Relaxed structures: In2TeS

Biaxial strain was applied to In2TeS in the (100) plane. Positive strain is tensile. Indices refer to the conventional cell of the ordered crystal (Fmmm). The atoms and the rest of the lattice relaxed, so that the only stress is the imposed one.

In2TeS (Fmmm), unstable to distortion according to a learned potential, relaxed in PBE (VASP):
{"group": "Fmmm", "cell": {"a": 7.026, "b": 11.799, "c": 11.916}, "sites": [["In", "8f", 0.25, 0.25, 0.25], ["In", "8g", 0.2344, 0, 0.5], ["S", "8i", 0, 0, 0.3395], ["Te", "8h", 0, 0.1819, 0]]}

In2TeS (Fmmm), -2% biaxial strain in the (100) plane, relaxed in r2SCAN (VASP):
{"group": "Fmmm", "cell": {"a": 7.046, "b": 11.515, "c": 11.537}, "sites": [["In", "8f", 0.25, 0.25, 0.25], ["In", "8g", 0.2331, 0, 0.5], ["S", "8i", 0, 0, 0.336], ["Te", "8h", 0, 0.1819, 0]]}

In2TeS (Fmmm), -2% biaxial strain in the (100) plane, relaxed in PBE (VASP):
{"group": "Fmmm", "cell": {"a": 7.084, "b": 11.563, "c": 11.678}, "sites": [["In", "8f", 0.25, 0.25, 0.25], ["In", "8g", 0.2334, 0, 0.5], ["S", "8i", 0, 0, 0.3366], ["Te", "8h", 0, 0.1837, 0]]}

In2TeS (Fmmm), -1% biaxial strain in the (100) plane, relaxed in r2SCAN (VASP):
{"group": "Fmmm", "cell": {"a": 7.014, "b": 11.633, "c": 11.655}, "sites": [["In", "8f", 0.25, 0.25, 0.25], ["In", "8g", 0.2336, 0, 0.5], ["S", "8i", 0, 0, 0.3374], ["Te", "8h", 0, 0.181, 0]]}

In2TeS (Fmmm), -1% biaxial strain in the (100) plane, relaxed in PBE (VASP):
{"group": "Fmmm", "cell": {"a": 7.054, "b": 11.681, "c": 11.797}, "sites": [["In", "8f", 0.25, 0.25, 0.25], ["In", "8g", 0.2339, 0, 0.5], ["S", "8i", 0, 0, 0.338], ["Te", "8h", 0, 0.1828, 0]]}

In2TeS (Fmmm), +1% biaxial strain in the (100) plane, relaxed in r2SCAN (VASP):
{"group": "Fmmm", "cell": {"a": 6.956, "b": 11.868, "c": 11.89}, "sites": [["In", "8f", 0.25, 0.25, 0.25], ["In", "8g", 0.2345, 0, 0.5], ["S", "8i", 0, 0, 0.3402], ["Te", "8h", 0, 0.1793, 0]]}

In2TeS (Fmmm), +1% biaxial strain in the (100) plane, relaxed in PBE (VASP):
{"group": "Fmmm", "cell": {"a": 6.999, "b": 11.917, "c": 12.035}, "sites": [["In", "8f", 0.25, 0.25, 0.25], ["In", "8g", 0.2348, 0, 0.5], ["S", "8i", 0, 0, 0.3409], ["Te", "8h", 0, 0.181, 0]]}

In2TeS (Fmmm), +2% biaxial strain in the (100) plane, relaxed in r2SCAN (VASP):
{"group": "Fmmm", "cell": {"a": 6.93, "b": 11.985, "c": 12.008}, "sites": [["In", "8f", 0.25, 0.25, 0.25], ["In", "8g", 0.2349, 0, 0.5], ["S", "8i", 0, 0, 0.3416], ["Te", "8h", 0, 0.1784, 0]]}

In2TeS (Fmmm), +2% biaxial strain in the (100) plane, relaxed in PBE (VASP):
{"group": "Fmmm", "cell": {"a": 6.975, "b": 12.035, "c": 12.154}, "sites": [["In", "8f", 0.25, 0.25, 0.25], ["In", "8g", 0.2352, 0, 0.5], ["S", "8i", 0, 0, 0.3423], ["Te", "8h", 0, 0.18, 0]]}

In2TeS (Fmmm), +2% biaxial strain in the (100) plane, other dimensions held, relaxed in r2SCAN (VASP):
{"group": "Fmmm", "cell": {"a": 6.985, "b": 11.985, "c": 12.008}, "sites": [["In", "8f", 0.25, 0.25, 0.25], ["In", "8g", 0.2345, 0, 0.5], ["S", "8i", 0, 0, 0.3421], ["Te", "8h", 0, 0.1778, 0]]}

In2TeS (Fmmm), +2% biaxial strain in the (100) plane, other dimensions held, relaxed in PBE (VASP):
{"group": "Fmmm", "cell": {"a": 7.026, "b": 12.035, "c": 12.154}, "sites": [["In", "8f", 0.25, 0.25, 0.25], ["In", "8g", 0.2348, 0, 0.5], ["S", "8i", 0, 0, 0.3427], ["Te", "8h", 0, 0.1794, 0]]}
